Relaxed structures: CuCo2InO4

Biaxial strain was applied to CuCo2InO4 in the (001) plane. Positive strain is tensile. Indices refer to the conventional cell of the ordered crystal (C2/m). The atoms and the rest of the lattice relaxed, so that the only stress is the imposed one.

CuCo2InO4 (C2/m), relaxed in PBE (CP2K):
{"group": "C2/m", "cell": {"a": 12.638, "b": 2.892, "c": 4.956, "beta": 97.23}, "sites": [["Co", "4i", 0.2475, 0, 0.7468], ["Cu", "2d", 0, 0.5, 0.5], ["In", "2a", 0, 0, 0], ["O", "4i", 0.1676, 0.5, 0.5539], ["O", "4i", 0.1775, 0, 0.0662]]}

CuCo2InO4 (C2/m), -1% biaxial strain in the (001) plane, relaxed in PBEsol (VASP):
{"group": "C2/m", "cell": {"a": 12.237, "b": 2.814, "c": 4.916, "beta": 96.19}, "sites": [["Co", "4i", 0.2469, 0, 0.7462], ["Cu", "2d", 0, 0.5, 0.5], ["In", "2a", 0, 0, 0], ["O", "4i", 0.1657, 0.5, 0.5537], ["O", "4i", 0.1773, 0, 0.0705]]}

CuCo2InO4 (C2/m), -1% biaxial strain in the (001) plane, relaxed in PBE (CP2K):
{"group": "C2/m", "cell": {"a": 12.517, "b": 2.863, "c": 4.989, "beta": 96.55}, "sites": [["Co", "4i", 0.2473, 0, 0.7467], ["Cu", "2d", 0, 0.5, 0.5], ["In", "2a", 0, 0, 0], ["O", "4i", 0.1667, 0.5, 0.5542], ["O", "4i", 0.1774, 0, 0.0683]]}

CuCo2InO4 (C2/m), +1% biaxial strain in the (001) plane, relaxed in PBEsol (VASP):
{"group": "C2/m", "cell": {"a": 12.484, "b": 2.871, "c": 4.842, "beta": 97.7}, "sites": [["Co", "4i", 0.2476, 0, 0.7465], ["Cu", "2d", 0, 0.5, 0.5], ["In", "2a", 0, 0, 0], ["O", "4i", 0.1675, 0.5, 0.5532], ["O", "4i", 0.1774, 0, 0.0659]]}

CuCo2InO4 (C2/m), +1% biaxial strain in the (001) plane, relaxed in PBE (CP2K):
{"group": "C2/m", "cell": {"a": 12.77, "b": 2.921, "c": 4.921, "beta": 97.81}, "sites": [["Co", "4i", 0.2478, 0, 0.7469], ["Cu", "2d", 0, 0.5, 0.5], ["In", "2a", 0, 0, 0], ["O", "4i", 0.1687, 0.5, 0.5538], ["O", "4i", 0.1776, 0, 0.0645]]}

CuCo2InO4 (C2/m), +2% biaxial strain in the (001) plane, relaxed in PBEsol (VASP):
{"group": "C2/m", "cell": {"a": 12.607, "b": 2.9, "c": 4.807, "beta": 98.33}, "sites": [["Co", "4i", 0.2479, 0, 0.7466], ["Cu", "2d", 0, 0.5, 0.5], ["In", "2a", 0, 0, 0], ["O", "4i", 0.1684, 0.5, 0.553], ["O", "4i", 0.1774, 0, 0.0641]]}

CuCo2InO4 (C2/m), +2% biaxial strain in the (001) plane, relaxed in PBE (CP2K):
{"group": "C2/m", "cell": {"a": 12.896, "b": 2.95, "c": 4.888, "beta": 98.3}, "sites": [["Co", "4i", 0.2481, 0, 0.747], ["Cu", "2d", 0, 0.5, 0.5], ["In", "2a", 0, 0, 0], ["O", "4i", 0.1698, 0.5, 0.5539], ["O", "4i", 0.1777, 0, 0.0631]]}

CuCo2InO4 (C2/m), +2% biaxial strain in the (001) plane, other dimensions held, relaxed in PBEsol (VASP):
{"group": "C2/m", "cell": {"a": 12.608, "b": 2.9, "c": 4.88, "beta": 97.12}, "sites": [["Co", "4i", 0.2479, 0, 0.7468], ["Cu", "2d", 0, 0.5, 0.5], ["In", "2a", 0, 0, 0], ["O", "4i", 0.1693, 0.5, 0.5556], ["O", "4i", 0.1779, 0, 0.0673]]}

CuCo2InO4 (C2/m), +2% biaxial strain in the (001) plane, other dimensions held, relaxed in PBE (CP2K):
{"group": "C2/m", "cell": {"a": 12.897, "b": 2.95, "c": 4.957, "beta": 97.38}, "sites": [["Co", "4i", 0.2481, 0, 0.7472], ["Cu", "2d", 0, 0.5, 0.5], ["In", "2a", 0, 0, 0], ["O", "4i", 0.1704, 0.5, 0.5557], ["O", "4i", 0.1782, 0, 0.0654]]}
